BeZrCTe (R3m)

BeZrCTe was modelled from BeSnCTe (R3m; itself made from GaAs by substitution) by replacing Sn by Zr.

Structure relaxed by rev-vdW-DF2 in the program Quantum ESPRESSO.

Computing times, on virtual CPUs of a shared server
Method | k-points | One run
rev-vdW-DF2 (Quantum ESPRESSO) | 13×13×13 | 1.9 min on 8 CPUs
r2SCAN+rVV10 (VASP) | 13×13×13 | not given
One run is the wall time to compute the 4-atom cell from scratch, at fixed geometry with those k-points, plus any analysis of its bands, orbitals and charges, which differs between methods.

The cell's proportions changed by 29% as it relaxed. A machine-learned potential finds that this structure, once disturbed, distorts and gains at least 593 meV per atom. The density of states is a broadened average over interpolated bands, and can be 20% or more from the value at the Fermi level itself. The formation energy's elemental references include diamond-cubic C. The Fermi velocity is from interpolated bands, which at times puts it 10 to 20% too low.

Property | rev-vdW-DF2
Formation energy (eV/atom) | 0.246
Volume per atom (Å³) | 16.72
Density of states at E_F (states/eV per atom) | 0.71
Mean Fermi velocity (10⁵ m/s) | 3.7

It has no band gap in rev-vdW-DF2, and the states at the Fermi level are mainly Zr d, Te p and C p.

In rev-vdW-DF2 it is unstable against its elements.

data_BeZrCTe
_symmetry_space_group_name_H-M 'R3m'
_symmetry_Int_Tables_number 160
_cell_length_a 3.38
_cell_length_b 3.38
_cell_length_c 20.277
_cell_angle_alpha 90
_cell_angle_beta 90
_cell_angle_gamma 120
loop_
_atom_site_label
_atom_site_fract_x
_atom_site_fract_y
_atom_site_fract_z
Be1 0 0 0.9743
C1 0 0 0.6394
Zr1 0 0 0.5397
Te1 0 0 0.0966